Orthorhombic Ba3GeS3O2 from first principles

Ba3GeS3O2 was built from Ba3GeO5 (P-43m) by replacing 60% of the O by S in an ordered pattern.

How was it computed?
The geometry is from r2SCAN (our DFT code, 500 eV cutoff) under symmetry constraints. Single-point runs followed with the hybrid HSE06 (VASP). Values from PBEsol (our DFT code) follow a separate relaxation.

Computing times, on virtual CPUs of a shared AMD EPYC server
Method | k-points | One run
r2SCAN (our DFT code) | 5×5×5 | 75 s on 1 CPU
PBEsol (our DFT code) | 5×5×5 | 47 s on 1 CPU
r2SCAN+D3(BJ) (our DFT code) | 5×5×5 | 2 min on 2 CPUs
mBEEF (VASP) | 5×5×5 | not given
DD-RSH-CAM (our DFT code) | 3×3×3 | 1.8 min on 1 CPU
HSE06 (VASP) | 3×3×3 | not given
One run is the wall time to compute the 9-atom cell from scratch, at fixed geometry with those k-points, plus any analysis of its bands, orbitals and charges, which differs between methods. One run of DD-RSH-CAM (our DFT code) leaves out the run for its permittivity. Semilocal runs correct the energies, forces and stresses of HSE06 (VASP) for a coarse k-mesh, and a single run's time leaves them out.

A machine-learned potential finds that this structure, once disturbed, distorts and gains at least 58 meV per atom. The formation energy's elemental references include the S8 molecule. The HSE06 k-mesh is coarse, which can put its gap about 0.05 eV off.

Where are the atoms?
data_Ba3GeS3O2
_symmetry_space_group_name_H-M 'Cmm2'
_symmetry_Int_Tables_number 35
_cell_length_a 8.362
_cell_length_b 9.332
_cell_length_c 6.088
_cell_angle_alpha 90
_cell_angle_beta 90
_cell_angle_gamma 90
loop_
_atom_site_label
_atom_site_fract_x
_atom_site_fract_y
_atom_site_fract_z
S1 0 0.5 0.4998
S2 0 0.1922 0.8338
O1 0.1756 0 0.2088
Ge1 0 0 0.0477
Ba1 0.25 0.25 0.4342
Ba2 0 0.5 0.9991

Ba has 2 O at 2.78 to 3.00 and 4 S at 3.04 to 3.25 Å; Ge has 2 O at 1.77 and 2 S at 2.22 Å.

What does the calculation predict?
Property | r2SCAN | HSE06 | PBEsol
Band gap (eV) | 3.01 | 3.66 | 2.49
Formation energy (eV/atom) | −2.140 | n/a | −1.947
Volume per atom (Å³) | 26.39 | n/a | 25.45
Harmonic-mean electron mass (m_e) | 0.765 | 0.741 | 0.706
Mean electronic permittivity | 4.14 | n/a | 4.70

In r2SCAN the gap is nearly direct; the valence edge is mainly S p.

What is known of its stability?
At 0 K, r2SCAN finds it unstable, with imaginary vibration at the zone centre (down to 36i cm⁻¹).